Relaxed structures: Mg8Pd2Ag4SnSi

Hydrostatic pressure was applied to Mg8Pd2Ag4SnSi. The atoms and the lattice relaxed at each pressure.

Mg8Pd2Ag4SnSi (C2/m), relaxed in r2SCAN (VASP):
{"group": "C2/m", "cell": {"a": 15.646, "b": 4.61, "c": 8.05, "beta": 99.22}, "sites": [["Ag", "4i", 0.1254, 0, 0.8796], ["Ag", "4i", 0.1351, 0.5, 0.3772], ["Mg", "4i", 0.0689, 0.5, 0.6785], ["Mg", "4i", 0.0738, 0, 0.2052], ["Mg", "4i", 0.1889, 0, 0.5666], ["Mg", "4i", 0.1968, 0.5, 0.0643], ["Pd", "4i", 0.2484, 0.5, 0.746], ["Si", "2c", 0, 0, 0.5], ["Sn", "2b", 0, 0.5, 0]]}

Mg8Pd2Ag4SnSi (C2/m), at 3 GPa, relaxed in r2SCAN (VASP):
{"group": "C2/m", "cell": {"a": 15.417, "b": 4.556, "c": 7.958, "beta": 99.2}, "sites": [["Ag", "4i", 0.1247, 0, 0.8788], ["Ag", "4i", 0.1336, 0.5, 0.3769], ["Mg", "4i", 0.0681, 0.5, 0.6785], ["Mg", "4i", 0.0732, 0, 0.2045], ["Mg", "4i", 0.1889, 0, 0.5663], ["Mg", "4i", 0.1966, 0.5, 0.0643], ["Pd", "4i", 0.2483, 0.5, 0.7464], ["Si", "2c", 0, 0, 0.5], ["Sn", "2b", 0, 0.5, 0]]}

Mg8Pd2Ag4SnSi (C2/m), at 3 GPa, relaxed in PBEsol (VASP):
{"group": "C2/m", "cell": {"a": 15.311, "b": 4.547, "c": 7.933, "beta": 99.32}, "sites": [["Ag", "4i", 0.1236, 0, 0.8775], ["Ag", "4i", 0.1321, 0.5, 0.3764], ["Mg", "4i", 0.0678, 0.5, 0.6784], ["Mg", "4i", 0.073, 0, 0.2037], ["Mg", "4i", 0.1893, 0, 0.5659], ["Mg", "4i", 0.1968, 0.5, 0.0644], ["Pd", "4i", 0.2483, 0.5, 0.7463], ["Si", "2c", 0, 0, 0.5], ["Sn", "2b", 0, 0.5, 0]]}

Mg8Pd2Ag4SnSi (C2/m), at 6 GPa, relaxed in r2SCAN (VASP):
{"group": "C2/m", "cell": {"a": 15.231, "b": 4.51, "c": 7.878, "beta": 99.2}, "sites": [["Ag", "4i", 0.1243, 0, 0.8782], ["Ag", "4i", 0.1326, 0.5, 0.3767], ["Mg", "4i", 0.0676, 0.5, 0.6785], ["Mg", "4i", 0.0727, 0, 0.204], ["Mg", "4i", 0.1888, 0, 0.566], ["Mg", "4i", 0.1964, 0.5, 0.0643], ["Pd", "4i", 0.2483, 0.5, 0.7466], ["Si", "2c", 0, 0, 0.5], ["Sn", "2b", 0, 0.5, 0]]}

Mg8Pd2Ag4SnSi (C2/m), at 6 GPa, relaxed in PBEsol (VASP):
{"group": "C2/m", "cell": {"a": 15.136, "b": 4.5, "c": 7.852, "beta": 99.32}, "sites": [["Ag", "4i", 0.1233, 0, 0.8771], ["Ag", "4i", 0.1314, 0.5, 0.3762], ["Mg", "4i", 0.0673, 0.5, 0.6785], ["Mg", "4i", 0.0725, 0, 0.2033], ["Mg", "4i", 0.1891, 0, 0.5657], ["Mg", "4i", 0.1966, 0.5, 0.0644], ["Pd", "4i", 0.2483, 0.5, 0.7465], ["Si", "2c", 0, 0, 0.5], ["Sn", "2b", 0, 0.5, 0]]}

Mg8Pd2Ag4SnSi (C2/m), at 9 GPa, relaxed in r2SCAN (VASP):
{"group": "C2/m", "cell": {"a": 15.077, "b": 4.471, "c": 7.804, "beta": 99.25}, "sites": [["Ag", "4i", 0.1239, 0, 0.8778], ["Ag", "4i", 0.1319, 0.5, 0.3766], ["Mg", "4i", 0.0672, 0.5, 0.6785], ["Mg", "4i", 0.0723, 0, 0.2036], ["Mg", "4i", 0.1888, 0, 0.5659], ["Mg", "4i", 0.1962, 0.5, 0.0643], ["Pd", "4i", 0.2483, 0.5, 0.7468], ["Si", "2c", 0, 0, 0.5], ["Sn", "2b", 0, 0.5, 0]]}

Mg8Pd2Ag4SnSi (C2/m), at 9 GPa, relaxed in PBEsol (VASP):
{"group": "C2/m", "cell": {"a": 14.989, "b": 4.461, "c": 7.779, "beta": 99.37}, "sites": [["Ag", "4i", 0.1231, 0, 0.8768], ["Ag", "4i", 0.1309, 0.5, 0.3761], ["Mg", "4i", 0.067, 0.5, 0.6785], ["Mg", "4i", 0.0721, 0, 0.2029], ["Mg", "4i", 0.189, 0, 0.5656], ["Mg", "4i", 0.1964, 0.5, 0.0642], ["Pd", "4i", 0.2483, 0.5, 0.7467], ["Si", "2c", 0, 0, 0.5], ["Sn", "2b", 0, 0.5, 0]]}
